Relaxed structures: LaRhAgGa2

Films of LaRhAgGa2 with (100) faces were cut to different thicknesses. Each has the bulk's composition, and bare surfaces. Indices refer to the conventional cell of the ordered crystal (P4/nmm). The in-plane lattice was held at the bulk's, and all atoms relaxed.

LaRhAgGa2 (P4/nmm), relaxed in PBEsol:
{"group": "P4/nmm", "origin": 2, "cell": {"a": 4.321, "c": 10.448}, "sites": [["Ag", "2c", 0.25, 0.25, 0.3597], ["Ga", "2b", 0.25, 0.75, 0.5], ["Ga", "2c", 0.25, 0.25, 0.1139], ["La", "2c", 0.25, 0.25, 0.7674], ["Rh", "2a", 0.25, 0.75, 0]]}

The (100) surface of LaRhAgGa2 (P4/nmm), 4.3 Å film, relaxed in r2SCAN:
10
Lattice="4.3591 0 0 0 10.5514 0 0 0 15.1603" pbc="T T F"
Ga 2.18 9.499 6.056
Ag 2.18 6.945 6.41
Rh 0 0.053 6.629
La 2.18 2.023 6.831
Ga 0 5.466 6.9
Ga 2.18 5.085 8.26
La 0 8.528 8.329
Rh 2.18 10.498 8.532
Ag 0 3.606 8.75
Ga 0 1.052 9.105

The (100) surface of LaRhAgGa2 (P4/nmm), 4.3 Å film, relaxed in PBEsol:
10
Lattice="4.3207 0 0 0 10.448 0 0 0 15.1603" pbc="T T F"
Ga 2.16 9.399 6.045
Ag 2.16 6.867 6.447
Rh 0 0.079 6.635
La 2.16 2.002 6.843
Ga 0 5.43 6.849
Ga 2.16 5.018 8.311
La 0 8.446 8.317
Rh 2.16 10.369 8.525
Ag 0 3.581 8.713
Ga 0 1.049 9.115

The (100) surface of LaRhAgGa2 (P4/nmm), 6.5 Å film, relaxed in r2SCAN:
15
Lattice="4.3591 0 0 0 10.5514 0 0 0 17.3205" pbc="T T F"
Ga 2.18 9.478 6.196
La 2.18 2.07 6.496
Rh 0 0.008 6.582
Ag 2.18 6.902 6.578
Ga 0 5.341 6.748
Rh 2.18 0.026 8.66
Ga 0 1.179 8.66
Ag 0 3.661 8.66
Ga 2.18 5.242 8.66
La 0 8.334 8.66
Ga 0 5.341 10.572
Rh 0 0.008 10.739
Ag 2.18 6.902 10.742
La 2.18 2.07 10.824
Ga 2.18 9.478 11.124

The (100) surface of LaRhAgGa2 (P4/nmm), 6.5 Å film, relaxed in PBEsol:
15
Lattice="4.3207 0 0 0 10.448 0 0 0 17.3205" pbc="T T F"
Ga 2.16 9.364 6.208
La 2.16 2.052 6.527
Rh 0 0.016 6.592
Ag 2.16 6.823 6.594
Ga 0 5.302 6.729
Rh 2.16 0.009 8.66
Ga 0 1.192 8.66
Ag 0 3.649 8.66
Ga 2.16 5.175 8.66
La 0 8.255 8.66
Ga 0 5.302 10.592
Rh 0 0.016 10.728
Ag 2.16 6.823 10.726
La 2.16 2.052 10.793
Ga 2.16 9.364 11.112

The (100) surface of LaRhAgGa2 (P4/nmm), 8.6 Å film, relaxed in r2SCAN:
20
Lattice="4.3591 0 0 0 10.5514 0 0 0 19.4808" pbc="T T F"
Ag 2.18 7.103 6.081
Ga 2.18 9.726 6.324
Ga 0 4.885 6.516
La 2.18 2.293 6.566
Rh 0 0.262 6.862
Ga 2.18 5.384 7.984
La 0 8.192 8.298
Rh 2.18 0.269 8.793
Ga 0 1.523 8.953
Ag 0 4.173 9.122
Ag 2.18 6.378 10.359
Ga 2.18 9.028 10.528
Rh 0 10.282 10.687
La 2.18 2.359 11.183
Ga 0 5.167 11.497
Rh 2.18 10.29 12.619
La 0 8.259 12.915
Ga 2.18 5.666 12.965
Ga 0 0.825 13.156
Ag 0 3.448 13.4

The (100) surface of LaRhAgGa2 (P4/nmm), 8.6 Å film, relaxed in PBEsol:
20
Lattice="4.3207 0 0 0 10.448 0 0 0 19.4808" pbc="T T F"
Ag 2.16 6.969 6.13
Ga 2.16 9.603 6.383
Ga 0 5.048 6.459
La 2.16 2.276 6.667
Rh 0 0.28 6.923
Ga 2.16 5.338 8.1
La 0 8.088 8.32
Rh 2.16 0.282 8.831
Ga 0 1.565 8.989
Ag 0 4.142 9.013
Ag 2.16 6.306 10.468
Ga 2.16 8.883 10.492
Rh 0 10.166 10.65
La 2.16 2.36 11.161
Ga 0 5.11 11.381
Rh 2.16 10.168 12.558
La 0 8.172 12.814
Ga 2.16 5.4 13.022
Ga 0 0.845 13.098
Ag 0 3.479 13.351
